Relaxed structures: In2Al2PAs3

In In2Al2PAs3, a fraction x of the As atoms was replaced by Sb. Every composition used one cell of 8 atoms with 3 of these sites, and the atoms and the lattice relaxed.

In2Al2PAs3 (Cmm2), relaxed in LDA (GPAW):
{"group": "Cmm2", "cell": {"a": 8.148, "b": 8.171, "c": 5.762}, "sites": [["Al", "4d", 0.2447, 0, 0.7541], ["As", "2b", 0, 0.5, 0.9785], ["As", "4c", 0.25, 0.25, 0.5204], ["In", "4e", 0, 0.247, 0.2456], ["P", "2a", 0, 0, 0.9813]]}

In2Al2PAs3 (Cmm2), relaxed in rSCAN (GPAW):
{"group": "Cmm2", "cell": {"a": 8.226, "b": 8.251, "c": 5.839}, "sites": [["Al", "4d", 0.2448, 0, 0.754], ["As", "2b", 0, 0.5, 0.9778], ["As", "4c", 0.25, 0.25, 0.5216], ["In", "4e", 0, 0.2469, 0.2457], ["P", "2a", 0, 0, 0.9796]]}

In2Al2PAs3 (Cmm2), relaxed in HSE12 (VASP):
{"group": "Cmm2", "cell": {"a": 8.205, "b": 8.23, "c": 5.825}, "sites": [["Al", "4d", 0.245, 0, 0.2461], ["As", "2b", 0, 0.5, 0.0218], ["As", "4c", 0.25, 0.25, 0.4787], ["In", "4e", 0, 0.2469, 0.7543], ["P", "2a", 0, 0, 0.0201]]}

In2Al2PSbAs2 (Cmm2), relaxed in PBEsol (VASP):
{"group": "Cmm2", "cell": {"a": 8.385, "b": 8.418, "c": 5.937}, "sites": [["Al", "4e", 0, 0.2336, 0.7463], ["As", "4c", 0.25, 0.25, 0.5203], ["In", "4d", 0.2404, 0, 0.2544], ["P", "2a", 0, 0, 0.9818], ["Sb", "2b", 0, 0.5, 0.9762]]}

In2Al2PSbAs2 (Cmm2), relaxed in r2SCAN (VASP):
{"group": "Cmm2", "cell": {"a": 8.398, "b": 8.431, "c": 5.961}, "sites": [["Al", "4e", 0, 0.2343, 0.7461], ["As", "4c", 0.25, 0.25, 0.5211], ["In", "4d", 0.24, 0, 0.2546], ["P", "2a", 0, 0, 0.9795], ["Sb", "2b", 0, 0.5, 0.977]]}

In2Al2PSbAs2 (Cmm2), relaxed in LDA (GPAW):
{"group": "Cmm2", "cell": {"a": 8.305, "b": 8.331, "c": 5.868}, "sites": [["Al", "4e", 0, 0.2345, 0.2537], ["As", "4c", 0.25, 0.25, 0.4805], ["In", "4d", 0.2403, 0, 0.7457], ["P", "2a", 0, 0, 0.0174], ["Sb", "2b", 0, 0.5, 0.0226]]}

In2Al2PSbAs2 (Cmm2), relaxed in rSCAN (GPAW):
{"group": "Cmm2", "cell": {"a": 8.394, "b": 8.422, "c": 5.955}, "sites": [["Al", "4e", 0, 0.2347, 0.7463], ["As", "4c", 0.25, 0.25, 0.5206], ["In", "4d", 0.24, 0, 0.2544], ["P", "2a", 0, 0, 0.98], ["Sb", "2b", 0, 0.5, 0.9773]]}

In2Al2PSbAs2 (Cmm2), relaxed in HSE12 (VASP):
{"group": "Cmm2", "cell": {"a": 8.369, "b": 8.401, "c": 5.94}, "sites": [["Al", "4e", 0, 0.2346, 0.2538], ["As", "4c", 0.25, 0.25, 0.4798], ["In", "4d", 0.2401, 0, 0.7454], ["P", "2a", 0, 0, 0.0193], ["Sb", "2b", 0, 0.5, 0.0226]]}

In2Al2PSb2As (Cmm2), relaxed in PBEsol (VASP):
{"group": "Cmm2", "cell": {"a": 8.503, "b": 8.611, "c": 6.059}, "sites": [["Al", "4d", 0.2433, 0, 0.7722], ["As", "2b", 0, 0.5, 0.9787], ["In", "4e", 0, 0.2473, 0.227], ["P", "2a", 0, 0, 0.9841], ["Sb", "4c", 0.25, 0.25, 0.5194]]}

In2Al2PSb2As (Cmm2), relaxed in r2SCAN (VASP):
{"group": "Cmm2", "cell": {"a": 8.517, "b": 8.634, "c": 6.088}, "sites": [["Al", "4d", 0.244, 0, 0.7719], ["As", "2b", 0, 0.5, 0.9794], ["In", "4e", 0, 0.2469, 0.2273], ["P", "2a", 0, 0, 0.9822], ["Sb", "4c", 0.25, 0.25, 0.52]]}

In2Al2PSb3 (Cmm2), relaxed in PBEsol (VASP):
{"group": "Cmm2", "cell": {"a": 8.696, "b": 8.747, "c": 6.166}, "sites": [["Al", "4d", 0.2317, 0, 0.2359], ["In", "4e", 0, 0.2406, 0.7641], ["P", "2a", 0, 0, 0.0135], ["Sb", "2b", 0, 0.5, 0.0234], ["Sb", "4c", 0.25, 0.25, 0.4816]]}

In2Al2PSb3 (Cmm2), relaxed in r2SCAN (VASP):
{"group": "Cmm2", "cell": {"a": 8.717, "b": 8.779, "c": 6.199}, "sites": [["Al", "4d", 0.2326, 0, 0.7638], ["In", "4e", 0, 0.2398, 0.2361], ["P", "2a", 0, 0, 0.9838], ["Sb", "2b", 0, 0.5, 0.9783], ["Sb", "4c", 0.25, 0.25, 0.519]]}

In2Al2PSb3 (Cmm2), relaxed in rSCAN (GPAW):
{"group": "Cmm2", "cell": {"a": 8.708, "b": 8.764, "c": 6.189}, "sites": [["Al", "4d", 0.2332, 0, 0.7636], ["In", "4e", 0, 0.2397, 0.2363], ["P", "2a", 0, 0, 0.9839], ["Sb", "2b", 0, 0.5, 0.9786], ["Sb", "4c", 0.25, 0.25, 0.5189]]}

In2Al2PSb3 (Cmm2), relaxed in HSE12 (VASP):
{"group": "Cmm2", "cell": {"a": 8.679, "b": 8.741, "c": 6.173}, "sites": [["Al", "4d", 0.2333, 0, 0.2365], ["In", "4e", 0, 0.2395, 0.7638], ["P", "2a", 0, 0, 0.0159], ["Sb", "2b", 0, 0.5, 0.0205], ["Sb", "4c", 0.25, 0.25, 0.4815]]}
